Relaxed structures: SnGeSeTe

One point defect at a time was put into SnGeSeTe: Ge vacancy; Se vacancy; Sn vacancy. The perfect cell has 28 atoms. Its lattice was held, and the atoms relaxed.

A neutral Ge vacancy in SnGeSeTe (R3m), 28-atom cell, relaxed in r2SCAN (VASP):
{"group": "R3", "cell": {"a": 11.127, "c": 22.06}, "sites": [["Ge", "9b", 0.0557, 0.2435, 0.6028], ["Ge", "9b", 0.1367, 0.7143, 0.9344], ["Se", "3a", 0, 0, 0.1741], ["Se", "9b", 0.0557, 0.2457, 0.8402], ["Se", "9b", 0.1428, 0.7165, 0.1716], ["Sn", "3a", 0, 0, 0.441], ["Sn", "9b", 0.0415, 0.2346, 0.1076], ["Sn", "9b", 0.1348, 0.7061, 0.4381], ["Te", "3a", 0, 0, 0.6669], ["Te", "9b", 0.0422, 0.2382, 0.3331], ["Te", "9b", 0.1394, 0.7143, 0.6688]]}

A neutral Ge vacancy in SnGeSeTe (R3m), 28-atom cell, relaxed in PBEsol (VASP):
{"group": "R3", "cell": {"a": 11.063, "c": 20.892}, "sites": [["Ge", "9b", 0.0543, 0.8093, 0.7388], ["Ge", "9b", 0.1424, 0.4227, 0.0712], ["Se", "3a", 0, 0, 0.8189], ["Se", "9b", 0.0468, 0.8076, 0.4885], ["Se", "9b", 0.1376, 0.4178, 0.8204], ["Sn", "3a", 0, 0, 0.5617], ["Sn", "9b", 0.0381, 0.8016, 0.2321], ["Sn", "9b", 0.1418, 0.4304, 0.5614], ["Te", "3a", 0, 0, 0.3321], ["Te", "9b", 0.0486, 0.8089, 0.9963], ["Te", "9b", 0.1401, 0.4271, 0.3299]]}

A neutral Se vacancy in SnGeSeTe (R3m), 28-atom cell, relaxed in r2SCAN (VASP):
{"group": "R3", "cell": {"a": 11.127, "c": 22.06}, "sites": [["Ge", "3a", 0, 0, 0.7883], ["Ge", "9b", 0.0473, 0.2382, 0.456], ["Ge", "9b", 0.1433, 0.7109, 0.7895], ["Se", "9b", 0.0497, 0.2422, 0.6961], ["Se", "9b", 0.1438, 0.7179, 0.0297], ["Sn", "3a", 0, 0, 0.2987], ["Sn", "9b", 0.0434, 0.2214, 0.9684], ["Sn", "9b", 0.1432, 0.7163, 0.2989], ["Te", "3a", 0, 0, 0.522], ["Te", "9b", 0.0431, 0.2396, 0.1918], ["Te", "9b", 0.1398, 0.7109, 0.5213]]}

A neutral Se vacancy in SnGeSeTe (R3m), 28-atom cell, relaxed in PBEsol (VASP):
{"group": "R3", "cell": {"a": 11.063, "c": 20.892}, "sites": [["Ge", "3a", 0, 0, 0.2176], ["Ge", "9b", 0.0397, 0.8094, 0.8821], ["Ge", "9b", 0.1418, 0.4278, 0.2159], ["Se", "9b", 0.0534, 0.8121, 0.6318], ["Se", "9b", 0.1413, 0.4267, 0.9653], ["Sn", "3a", 0, 0, 0.7047], ["Sn", "9b", 0.0489, 0.8094, 0.3713], ["Sn", "9b", 0.1607, 0.454, 0.6977], ["Te", "3a", 0, 0, 0.4751], ["Te", "9b", 0.0406, 0.8031, 0.1438], ["Te", "9b", 0.1329, 0.4266, 0.4716]]}

A neutral Sn vacancy in SnGeSeTe (R3m), 28-atom cell, relaxed in r2SCAN (VASP) (doubtful: the result may have an error that comes from the set-up or the analysis):
{"group": "R3", "cell": {"a": 11.127, "c": 22.06}, "sites": [["Ge", "3a", 0, 0, 0.5035], ["Ge", "9b", 0.0357, 0.2354, 0.1731], ["Ge", "9b", 0.1252, 0.6998, 0.4989], ["Se", "3a", 0, 0, 0.7444], ["Se", "9b", 0.0417, 0.2387, 0.4112], ["Se", "9b", 0.1258, 0.716, 0.75], ["Sn", "9b", 0.0547, 0.2422, 0.6804], ["Sn", "9b", 0.1406, 0.716, 0.0125], ["Te", "3a", 0, 0, 0.2397], ["Te", "9b", 0.0539, 0.2396, 0.9058], ["Te", "9b", 0.1467, 0.7204, 0.2354]]}
